Relaxed structures: CaCrNiAs2

In CaCrNiAs2, one Cr atom in 5 was replaced by Cu, Mo or W. All runs used one cell of 25 atoms, in which the atoms and the lattice relaxed.

CaCrNiAs2 (I-4m2), spin-polarized, relaxed in r2SCAN (doubtful):
{"group": "I-4m2", "cell": {"a": 3.88, "c": 12.145}, "sites": [["As", "4e", 0, 0, 0.367], ["Ca", "2a", 0, 0, 0], ["Cr", "2c", 0, 0.5, 0.25], ["Ni", "2d", 0, 0.5, 0.75]]}

CaCrNiAs2 (I-4m2), spin-polarized, relaxed in PBEsol:
{"group": "I-4m2", "cell": {"a": 3.85, "c": 11.595}, "sites": [["As", "4e", 0, 0, 0.3682], ["Ca", "2a", 0, 0, 0], ["Cr", "2c", 0, 0.5, 0.25], ["Ni", "2d", 0, 0.5, 0.75]]}

Cu substituting for Cr in CaCrNiAs2 (I-4m2), 1 in 5, spin-polarized, relaxed in r2SCAN (doubtful):
{"group": "I-4", "cell": {"a": 8.717, "c": 11.891}, "sites": [["As", "4f", 0, 0.5, 0.1151], ["As", "8g", 0.1012, 0.8008, 0.8827], ["As", "8g", 0.1014, 0.801, 0.6188], ["Ca", "2d", 0, 0.5, 0.75], ["Ca", "8g", 0.0981, 0.8004, 0.2538], ["Cr", "8g", 0.1013, 0.3, 0.9973], ["Cu", "2b", 0, 0, 0.5], ["Ni", "2a", 0, 0, 0], ["Ni", "8g", 0.1002, 0.3015, 0.5017]]}

Cu substituting for Cr in CaCrNiAs2 (I-4m2), 1 in 5, spin-polarized, relaxed in PBEsol:
{"group": "I-4", "cell": {"a": 8.684, "c": 11.325}, "sites": [["As", "4f", 0, 0.5, 0.1154], ["As", "8g", 0.1019, 0.7974, 0.6198], ["As", "8g", 0.1025, 0.8007, 0.8828], ["Ca", "2d", 0, 0.5, 0.75], ["Ca", "8g", 0.0981, 0.8004, 0.2535], ["Cr", "8g", 0.1002, 0.2996, 0.9967], ["Cu", "2b", 0, 0, 0.5], ["Ni", "2a", 0, 0, 0], ["Ni", "8g", 0.1, 0.3004, 0.5003]]}

Mo substituting for Cr in CaCrNiAs2 (I-4m2), 1 in 5, spin-polarized, relaxed in r2SCAN (doubtful):
{"group": "I-4", "cell": {"a": 8.702, "c": 12.203}, "sites": [["As", "4f", 0, 0.5, 0.119], ["As", "8g", 0.0924, 0.7979, 0.8812], ["As", "8g", 0.1032, 0.8016, 0.6158], ["Ca", "2d", 0, 0.5, 0.75], ["Ca", "8g", 0.0997, 0.8, 0.2468], ["Cr", "8g", 0.1032, 0.2975, 0.0066], ["Mo", "2b", 0, 0, 0.5], ["Ni", "2a", 0, 0, 0], ["Ni", "8g", 0.0994, 0.3067, 0.5032]]}

Mo substituting for Cr in CaCrNiAs2 (I-4m2), 1 in 5, spin-polarized, relaxed in PBEsol:
{"group": "I-4", "cell": {"a": 8.65, "c": 11.627}, "sites": [["As", "4f", 0, 0.5, 0.12], ["As", "8g", 0.0964, 0.799, 0.8823], ["As", "8g", 0.1025, 0.7957, 0.6196], ["Ca", "2d", 0, 0.5, 0.75], ["Ca", "8g", 0.0992, 0.8004, 0.2486], ["Cr", "8g", 0.1011, 0.2992, 0.0037], ["Mo", "2b", 0, 0, 0.5], ["Ni", "2a", 0, 0, 0], ["Ni", "8g", 0.1007, 0.3047, 0.5002]]}

W substituting for Cr in CaCrNiAs2 (I-4m2), 1 in 5, spin-polarized, relaxed in r2SCAN (doubtful):
{"group": "I-4", "cell": {"a": 8.69, "c": 12.265}, "sites": [["As", "4f", 0, 0.5, 0.119], ["As", "8g", 0.0911, 0.7972, 0.8816], ["As", "8g", 0.104, 0.8023, 0.6164], ["Ca", "2d", 0, 0.5, 0.75], ["Ca", "8g", 0.0996, 0.7996, 0.2462], ["Cr", "8g", 0.1039, 0.2972, 0.0075], ["Ni", "2a", 0, 0, 0], ["Ni", "8g", 0.0986, 0.3064, 0.5037], ["W", "2b", 0, 0, 0.5]]}

W substituting for Cr in CaCrNiAs2 (I-4m2), 1 in 5, spin-polarized, relaxed in PBEsol:
{"group": "I-4", "cell": {"a": 8.63, "c": 11.729}, "sites": [["As", "4f", 0, 0.5, 0.1198], ["As", "8g", 0.0955, 0.7983, 0.883], ["As", "8g", 0.1027, 0.7961, 0.6205], ["Ca", "2d", 0, 0.5, 0.75], ["Ca", "8g", 0.099, 0.8, 0.2478], ["Cr", "8g", 0.1019, 0.2993, 0.0043], ["Ni", "2a", 0, 0, 0], ["Ni", "8g", 0.1, 0.3039, 0.5002], ["W", "2b", 0, 0, 0.5]]}
